Relaxed structures: Hf5Se6Te4

The amount of In in Hf5Se6Te4 was varied, by putting it in place of one Hf atom (site 5 of 5) in cells of 45 and 15 atoms. In each cell the atoms and the lattice relaxed.

In substituting for Hf (site 5 of 5) in Hf5Se6Te4 (P3m1), 6.67% In, relaxed in PBE+D3(BJ) (VASP):
{"group": "P31m", "cell": {"a": 6.556, "c": 31.705}, "sites": [["Hf", "1a", 0, 0, 0.0126], ["Hf", "1a", 0, 0, 0.2011], ["Hf", "1a", 0, 0, 0.4044], ["Hf", "1a", 0, 0, 0.5929], ["Hf", "2b", "1/3", "2/3", 0.0126], ["Hf", "2b", "1/3", "2/3", 0.2011], ["Hf", "2b", "1/3", "2/3", 0.4044], ["Hf", "2b", "1/3", "2/3", 0.5928], ["Hf", "2b", "1/3", "2/3", 0.7977], ["In", "1a", 0, 0, 0.7949], ["Se", "3c", 0, 0.3332, 0.0601], ["Se", "3c", 0, 0.3333, 0.2502], ["Se", "3c", 0, 0.3333, 0.4519], ["Se", "3c", 0, 0.3335, 0.642], ["Se", "3c", 0, 0.6667, 0.1521], ["Se", "3c", 0, 0.6668, 0.5439], ["Te", "3c", 0, 0.3453, 0.8561], ["Te", "3c", 0, 0.6463, 0.7375], ["Te", "3c", 0, 0.6663, 0.9533], ["Te", "3c", 0, 0.6667, 0.3452]]}

In substituting for Hf (site 5 of 5) in Hf5Se6Te4 (P3m1), 20% In, relaxed in PBE+D3(BJ) (VASP):
15
Lattice="3.7747 0 0 -1.8873 3.269 0 0 0 32.0531" pbc="T T T"
Hf 0 2.179 0.497
Se 1.887 1.09 2.008
Se 0 0 4.917
Hf 0 2.179 6.475
Se 1.887 1.09 8.037
Te 0 0 11.046
Hf 0 2.179 12.926
Se 1.887 1.09 14.437
Se 0 0 17.35
Hf 0 2.179 18.908
Se 1.887 1.09 20.472
Te 0 0 23.59
In 0 2.179 25.541
Te 1.887 1.09 27.502
Te 0 0 30.665
